Relaxed structures: Ru3Pd3Al5Ga

In Ru3Pd3Al5Ga, every Ga atom was replaced by Ge, In or Sn. Each began in the structure of Ru3Pd3Al5Ga, and the atoms and the lattice relaxed within its symmetry.

Ru3Pd3Al5Ge (Cmm2), relaxed in PBEsol (GPAW):
{"group": "Cmm2", "cell": {"a": 4.302, "b": 12.904, "c": 5.901}, "sites": [["Al", "2a", 0, 0, 0.2427], ["Al", "4e", 0, 0.3298, 0.7625], ["Al", "4e", 0, 0.333, 0.2365], ["Ge", "2a", 0, 0, 0.769], ["Pd", "2b", 0, 0.5, 0.4993], ["Pd", "4e", 0, 0.1665, 0.4999], ["Ru", "2b", 0, 0.5, 0.9928], ["Ru", "4e", 0, 0.1647, 0.9992]]}

Ru3Pd3Al5In (Cmm2), relaxed in PBEsol (GPAW):
{"group": "Cmm2", "cell": {"a": 4.342, "b": 13.04, "c": 5.995}, "sites": [["Al", "2a", 0, 0, 0.233], ["Al", "4e", 0, 0.3321, 0.7716], ["Al", "4e", 0, 0.3339, 0.2353], ["In", "2a", 0, 0, 0.7484], ["Pd", "2b", 0, 0.5, 0.4879], ["Pd", "4e", 0, 0.1741, 0.4984], ["Ru", "2b", 0, 0.5, 0.0079], ["Ru", "4e", 0, 0.1687, 0.0061]]}

Ru3Pd3Al5Sn (Cmm2), relaxed in PBEsol (GPAW):
{"group": "Cmm2", "cell": {"a": 4.353, "b": 13.066, "c": 5.976}, "sites": [["Al", "2b", 0, 0.5, 0.7618], ["Al", "4e", 0, 0.1661, 0.7634], ["Al", "4e", 0, 0.17, 0.2307], ["Pd", "2a", 0, 0, 0.5107], ["Pd", "4e", 0, 0.3265, 0.5015], ["Ru", "2a", 0, 0, 0.997], ["Ru", "4e", 0, 0.3326, 0.995], ["Sn", "2b", 0, 0.5, 0.2492]]}

Ru3Pd3Al5Sn (Cmm2), held on the lattice of Ru3Pd3Al5Ga, relaxed in r2SCAN (VASP):
{"group": "Cmm2", "cell": {"a": 4.298, "b": 12.901, "c": 5.931}, "sites": [["Al", "2a", 0, 0, 0.2379], ["Al", "4e", 0, 0.3302, 0.7695], ["Al", "4e", 0, 0.3339, 0.2362], ["Pd", "2b", 0, 0.5, 0.4889], ["Pd", "4e", 0, 0.1734, 0.4982], ["Ru", "2b", 0, 0.5, 0.0041], ["Ru", "4e", 0, 0.1677, 0.0053], ["Sn", "2a", 0, 0, 0.7505]]}

Ru3Pd3Al5Sn (Cmm2), held on the lattice of Ru3Pd3Al5Ga, relaxed in PBEsol (GPAW):
{"group": "Cmm2", "cell": {"a": 4.293, "b": 12.887, "c": 5.915}, "sites": [["Al", "2a", 0, 0, 0.2391], ["Al", "4e", 0, 0.3304, 0.768], ["Al", "4e", 0, 0.3339, 0.2372], ["Pd", "2b", 0, 0.5, 0.4896], ["Pd", "4e", 0, 0.1732, 0.4982], ["Ru", "2b", 0, 0.5, 0.0037], ["Ru", "4e", 0, 0.1675, 0.005], ["Sn", "2a", 0, 0, 0.7507]]}
